Relaxed structures: MgZnSe2

In strained MgZnSe2, one Zn atom in 8 (site 1 of 2) was replaced by Al or Ni. All runs used one cell of 32 atoms, in which the atoms and the lattice normal to the strained plane relaxed.

MgZnSe2 (Cm), under +0.8% of biaxial strain in the (10-10) plane ({211} on the underlying cubic axes), relaxed in N12 (VASP):
{"group": "Cm", "cell": {"a": 6.997, "b": 4.112, "c": 13.749, "beta": 100.22}, "sites": [["Mg", "2a", 0.2496, 0, 0.7455], ["Mg", "2a", 0.4998, 0.5, 0.0058], ["Se", "2a", 0.0616, 0.5, 0.6775], ["Se", "2a", 0.0663, 0, 0.1963], ["Se", "2a", 0.3114, 0, 0.936], ["Se", "2a", 0.3121, 0.5, 0.4374], ["Zn", "2a", 0.252, 0.5, 0.2559], ["Zn", "2a", 0.497, 0, 0.4957]]}

Al substituting for Zn (site 1 of 2) in MgZnSe2 (Cm), under +0.8% of biaxial strain in the (10-10) plane ({211} on the underlying cubic axes), 1 in 8, spin-polarized, relaxed in PBEsol (our DFT code):
32
Lattice="4.1115 -0.0077 -7.0715 4.1115 0.0077 7.0715 0 -13.5258 4.6991" pbc="T T T"
Al 4.112 -6.661 -4.74
Se 4.112 -5.932 -2.379
Zn 4.112 -3.426 -2.38
Se 4.112 -12.678 -0.012
Mg 4.112 -10.108 -0.003
Se 4.112 -2.704 -0.008
Mg 4.112 -0.105 -0.007
Se 2.053 -5.922 1.177
Se 6.17 -5.922 1.177
Zn 2.048 -3.419 1.173
Zn 6.175 -3.419 1.173
Se 4.112 -9.153 2.355
Zn 4.112 -6.704 2.38
Se 2.053 -12.664 3.522
Se 6.17 -12.664 3.522
Mg 2.073 -10.094 3.542
Mg 6.15 -10.094 3.542
Se 2.06 -2.679 3.533
Se 6.163 -2.679 3.533
Mg 2.056 -0.091 3.532
Mg 6.168 -0.091 3.532
Se 4.112 -5.907 4.712
Zn 4.112 -3.441 4.707
Se 2.052 -9.148 5.898
Se 6.172 -9.148 5.898
Zn 2.088 -6.703 5.865
Zn 6.135 -6.703 5.865
Mg 4.112 -10.09 7.046
Se 4.112 -12.662 7.059
Se 4.112 -2.672 7.064
Mg 4.112 -0.085 7.068
Se 4.112 -9.089 9.429

Al substituting for Zn (site 1 of 2) in MgZnSe2 (Cm), under +0.8% of biaxial strain in the (10-10) plane ({211} on the underlying cubic axes), 1 in 8, spin-polarized, relaxed in N12 (VASP):
32
Lattice="4.1115 -0.0128 -7.0642 4.1115 0.0128 7.0642 0 -13.5224 4.6845" pbc="T T T"
Al 4.112 -6.652 -4.72
Se 4.112 -5.931 -2.382
Zn 4.112 -3.404 -2.373
Se 4.112 -12.705 -0.029
Mg 4.112 -10.149 -0.012
Se 4.112 -2.666 -0.004
Mg 4.112 -0.074 -0.016
Se 2.033 -5.921 1.179
Se 6.19 -5.921 1.179
Zn 2.045 -3.395 1.174
Zn 6.178 -3.395 1.174
Se 4.112 -9.197 2.338
Zn 4.112 -6.741 2.357
Se 2.049 -12.651 3.498
Se 6.174 -12.651 3.498
Mg 2.071 -10.087 3.533
Mg 6.152 -10.087 3.533
Se 2.063 -2.649 3.533
Se 6.161 -2.649 3.533
Mg 2.064 -0.076 3.523
Mg 6.159 -0.076 3.523
Se 4.112 -5.923 4.692
Zn 4.112 -3.445 4.698
Se 2.047 -9.187 5.891
Se 6.176 -9.187 5.891
Zn 2.086 -6.731 5.859
Zn 6.137 -6.731 5.859
Se 4.112 -12.646 7.037
Mg 4.112 -10.081 7.043
Se 4.112 -2.642 7.049
Mg 4.112 -0.07 7.046
Se 4.112 -9.068 9.419

Al substituting for Zn (site 1 of 2) in MgZnSe2 (Cm), under +0.8% of biaxial strain in the (10-10) plane ({211} on the underlying cubic axes), 1 in 8, spin-polarized, relaxed in HSE06 (VASP):
32
Lattice="4.1115 0.01 -7.1821 4.1115 -0.01 7.1821 0 -13.5376 4.8066" pbc="T T T"
Al 4.112 -6.638 -4.78
Se 4.112 -5.932 -2.413
Zn 4.112 -3.402 -2.399
Se 4.112 -12.688 0.015
Mg 4.112 -10.122 0.016
Se 4.112 -2.667 0.002
Mg 4.112 -0.071 0.004
Se 2.038 -5.938 1.213
Se 6.185 -5.938 1.213
Zn 2.045 -3.405 1.211
Zn 6.178 -3.405 1.211
Se 4.112 -9.21 2.399
Zn 4.112 -6.738 2.437
Se 2.051 -12.675 3.604
Se 6.172 -12.675 3.604
Mg 2.068 -10.108 3.615
Mg 6.155 -10.108 3.615
Se 2.06 -2.653 3.596
Se 6.163 -2.653 3.596
Mg 2.056 -0.073 3.595
Mg 6.167 -0.073 3.595
Se 4.112 -5.929 4.795
Zn 4.112 -3.442 4.795
Se 2.052 -9.215 5.997
Se 6.172 -9.215 5.997
Zn 2.079 -6.742 5.981
Zn 6.145 -6.742 5.981
Se 4.112 -12.68 7.203
Mg 4.112 -10.114 7.183
Se 4.112 -2.658 7.179
Mg 4.112 -0.078 7.185
Se 4.112 -9.117 9.585

Ni substituting for Zn (site 1 of 2) in MgZnSe2 (Cm), under +0.8% of biaxial strain in the (10-10) plane ({211} on the underlying cubic axes), 1 in 8, spin-polarized, relaxed in PBEsol (our DFT code):
32
Lattice="4.1115 -0.0316 -6.9789 4.1115 0.0316 6.9789 0 -13.51 4.5923" pbc="T T T"
Ni 4.112 -6.633 -4.701
Se 4.112 -5.973 -2.409
Zn 4.112 -3.517 -2.353
Zn 2.065 -6.702 -1.192
Zn 6.158 -6.702 -1.192
Se 4.112 -12.679 -0.05
Mg 4.112 -10.101 -0.048
Se 4.112 -2.704 -0.008
Mg 4.112 -0.088 -0.011
Zn 2.051 -3.5 1.149
Zn 6.172 -3.5 1.149
Se 2.016 -5.956 1.173
Se 6.207 -5.956 1.173
Se 4.112 -9.132 2.291
Zn 4.112 -6.685 2.288
Se 2.049 -12.628 3.435
Se 6.174 -12.628 3.435
Mg 2.033 -10.034 3.425
Mg 6.19 -10.034 3.425
Se 2.056 -2.675 3.484
Se 6.167 -2.675 3.484
Mg 2.06 -0.084 3.483
Mg 6.163 -0.084 3.483
Se 4.112 -5.907 4.637
Zn 4.112 -3.465 4.635
Se 2.051 -9.117 5.785
Se 6.172 -9.117 5.785
Se 4.112 -12.614 6.931
Mg 4.112 -10.021 6.95
Se 4.112 -2.66 6.975
Mg 4.112 -0.069 6.967
Se 4.112 -8.947 9.269

Ni substituting for Zn (site 1 of 2) in MgZnSe2 (Cm), under +0.8% of biaxial strain in the (10-10) plane ({211} on the underlying cubic axes), 1 in 8, spin-polarized, relaxed in N12 (VASP):
32
Lattice="4.1115 -0.0335 -6.9654 4.1115 0.0335 6.9654 0 -13.5087 4.5796" pbc="T T T"
Ni 4.112 -6.671 -4.705
Se 4.112 -5.97 -2.412
Zn 4.112 -3.503 -2.364
Zn 2.064 -6.716 -1.2
Zn 6.159 -6.716 -1.2
Se 4.112 -12.673 -0.055
Mg 4.112 -10.097 -0.031
Se 4.112 -2.679 -0.019
Mg 4.112 -0.077 -0.017
Zn 2.055 -3.482 1.143
Zn 6.168 -3.482 1.143
Se 2.022 -5.951 1.162
Se 6.201 -5.951 1.162
Se 4.112 -9.158 2.305
Zn 4.112 -6.697 2.278
Se 2.049 -12.636 3.422
Se 6.174 -12.636 3.422
Mg 2.036 -10.048 3.434
Mg 6.187 -10.048 3.434
Se 2.058 -2.644 3.473
Se 6.165 -2.644 3.473
Mg 2.059 -0.065 3.471
Mg 6.164 -0.065 3.471
Se 4.112 -5.898 4.622
Zn 4.112 -3.446 4.63
Se 2.049 -9.141 5.784
Se 6.174 -9.141 5.784
Se 4.112 -12.619 6.908
Mg 4.112 -10.032 6.933
Se 4.112 -2.629 6.964
Mg 4.112 -0.051 6.955
Se 4.112 -8.997 9.256

Ni substituting for Zn (site 1 of 2) in MgZnSe2 (Cm), under +0.8% of biaxial strain in the (10-10) plane ({211} on the underlying cubic axes), 1 in 8, spin-polarized, relaxed in HSE06 (VASP):
32
Lattice="4.1115 -0.0002 -7.0877 4.1115 0.0002 7.0877 0 -13.5307 4.7243" pbc="T T T"
Se 4.112 -5.952 -2.437
Zn 4.112 -3.476 -2.38
Zn 2.083 -6.718 -1.192
Zn 6.14 -6.718 -1.192
Se 4.112 -12.683 0.007
Mg 4.112 -10.108 0.007
Se 4.112 -2.649 -0.015
Mg 4.112 -0.053 -0.006
Se 2.107 -5.941 1.193
Se 6.116 -5.941 1.193
Zn 2.07 -3.466 1.183
Zn 6.153 -3.466 1.183
Se 4.112 -9.203 2.377
Zn 4.112 -6.739 2.403
Se 2.045 -12.657 3.547
Se 6.178 -12.657 3.547
Mg 2.036 -10.073 3.542
Mg 6.187 -10.073 3.542
Se 2.062 -2.653 3.547
Se 6.161 -2.653 3.547
Mg 2.061 -0.069 3.547
Mg 6.162 -0.069 3.547
Zn 4.112 -3.463 4.731
Se 4.112 -5.932 4.755
Se 2.051 -9.188 5.918
Se 6.172 -9.188 5.918
Se 4.112 -12.653 7.093
Mg 4.112 -10.069 7.11
Se 4.112 -2.665 7.101
Mg 4.112 -0.081 7.09
Ni 4.112 -6.63 9.35
Se 4.112 -9.076 9.461
